Relaxed structures: Sn3Si7

Biaxial strain was applied to Sn3Si7 in the (0001) plane. Positive strain is tensile. The atoms and the rest of the lattice relaxed, so that the only stress is the imposed one.

Sn3Si7 (R3m), relaxed in PBEsol (VASP):
{"group": "R3m", "cell": {"a": 4.077, "c": 50.119}, "sites": [["Si", "3a", 0, 0, 0.0483], ["Si", "3a", 0, 0, 0.25], ["Si", "3a", 0, 0, 0.297], ["Si", "3a", 0, 0, 0.4522], ["Si", "3a", 0, 0, 0.6441], ["Si", "3a", 0, 0, 0.856], ["Si", "3a", 0, 0, 0.9028], ["Sn", "3a", 0, 0, 0.0998], ["Sn", "3a", 0, 0, 0.5037], ["Sn", "3a", 0, 0, 0.696]]}

Sn3Si7 (R3m), -0.75% biaxial strain in the (0001) plane, relaxed in PBEsol (VASP):
{"group": "R3m", "cell": {"a": 4.046, "c": 50.296}, "sites": [["Si", "3a", 0, 0, 0.0484], ["Si", "3a", 0, 0, 0.2501], ["Si", "3a", 0, 0, 0.297], ["Si", "3a", 0, 0, 0.4524], ["Si", "3a", 0, 0, 0.6442], ["Si", "3a", 0, 0, 0.8562], ["Si", "3a", 0, 0, 0.9028], ["Sn", "3a", 0, 0, 0.0997], ["Sn", "3a", 0, 0, 0.5036], ["Sn", "3a", 0, 0, 0.6958]]}

Sn3Si7 (R3m), +0.75% biaxial strain in the (0001) plane, relaxed in PBEsol (VASP):
{"group": "R3m", "cell": {"a": 4.107, "c": 49.948}, "sites": [["Si", "3a", 0, 0, 0.0483], ["Si", "3a", 0, 0, 0.2499], ["Si", "3a", 0, 0, 0.2971], ["Si", "3a", 0, 0, 0.4521], ["Si", "3a", 0, 0, 0.6441], ["Si", "3a", 0, 0, 0.8558], ["Si", "3a", 0, 0, 0.9028], ["Sn", "3a", 0, 0, 0.1], ["Sn", "3a", 0, 0, 0.5038], ["Sn", "3a", 0, 0, 0.6962]]}

Sn3Si7 (R3m), +1.5% biaxial strain in the (0001) plane, relaxed in PBEsol (VASP):
{"group": "R3m", "cell": {"a": 4.138, "c": 49.783}, "sites": [["Si", "3a", 0, 0, 0.0972], ["Si", "3a", 0, 0, 0.1443], ["Si", "3a", 0, 0, 0.3559], ["Si", "3a", 0, 0, 0.5481], ["Si", "3a", 0, 0, 0.7028], ["Si", "3a", 0, 0, 0.7502], ["Si", "3a", 0, 0, 0.9518], ["Sn", "3a", 0, 0, 0.3036], ["Sn", "3a", 0, 0, 0.4961], ["Sn", "3a", 0, 0, 0.8999]]}

Sn3Si7 (R3m), +1.5% biaxial strain in the (0001) plane, other dimensions held, relaxed in PBEsol (VASP):
{"group": "R3m", "cell": {"a": 4.138, "c": 50.119}, "sites": [["Si", "3a", 0, 0, 0.0973], ["Si", "3a", 0, 0, 0.1443], ["Si", "3a", 0, 0, 0.3558], ["Si", "3a", 0, 0, 0.548], ["Si", "3a", 0, 0, 0.7029], ["Si", "3a", 0, 0, 0.7501], ["Si", "3a", 0, 0, 0.9518], ["Sn", "3a", 0, 0, 0.3037], ["Sn", "3a", 0, 0, 0.4962], ["Sn", "3a", 0, 0, 0.8999]]}
